Relaxed structures: AlB2

In AlB2, every Al atom was replaced by Sc or Nb. Each began in the structure of AlB2, and the atoms and the lattice relaxed within its symmetry.

ScB2 (P6/mmm), held on the lattice of AlB2, relaxed in PBEsol (Quantum ESPRESSO):
{"group": "P6/mmm", "cell": {"a": 3.0, "c": 3.266}, "sites": [["B", "2d", "1/3", "2/3", 0.5], ["Sc", "1a", 0, 0, 0]]}

ScB2 (P6/mmm), held on the lattice of AlB2, relaxed in r2SCAN (VASP):
{"group": "P6/mmm", "cell": {"a": 2.993, "c": 3.262}, "sites": [["B", "2d", "1/3", "2/3", 0.5], ["Sc", "1a", 0, 0, 0]]}
